Relaxed structures: HgZnS2

Hydrostatic pressure was applied to HgZnS2. The atoms and the lattice relaxed at each pressure.

HgZnS2 (R3m), relaxed in PBE (VASP):
{"group": "R3m", "cell": {"a": 4.029, "c": 19.988}, "sites": [["Hg", "3a", 0, 0, 0.9969], ["S", "3a", 0, 0, 0.3835], ["S", "3a", 0, 0, 0.869], ["Zn", "3a", 0, 0, 0.5006]]}

HgZnS2 (R3m), at 2 GPa, relaxed in PBE (VASP):
{"group": "R3m", "cell": {"a": 3.98, "c": 19.829}, "sites": [["Hg", "3a", 0, 0, 0.9964], ["S", "3a", 0, 0, 0.3839], ["S", "3a", 0, 0, 0.8689], ["Zn", "3a", 0, 0, 0.5009]]}

HgZnS2 (R3m), at 4 GPa, relaxed in PBE (VASP):
{"group": "R3m", "cell": {"a": 3.937, "c": 19.696}, "sites": [["Hg", "3a", 0, 0, 0.0041], ["S", "3a", 0, 0, 0.1312], ["S", "3a", 0, 0, 0.6157], ["Zn", "3a", 0, 0, 0.4989]]}

HgZnS2 (R3m), at 6 GPa, relaxed in PBE (VASP):
{"group": "R3m", "cell": {"a": 3.898, "c": 19.588}, "sites": [["Hg", "3a", 0, 0, 0.9954], ["S", "3a", 0, 0, 0.3847], ["S", "3a", 0, 0, 0.8688], ["Zn", "3a", 0, 0, 0.5012]]}
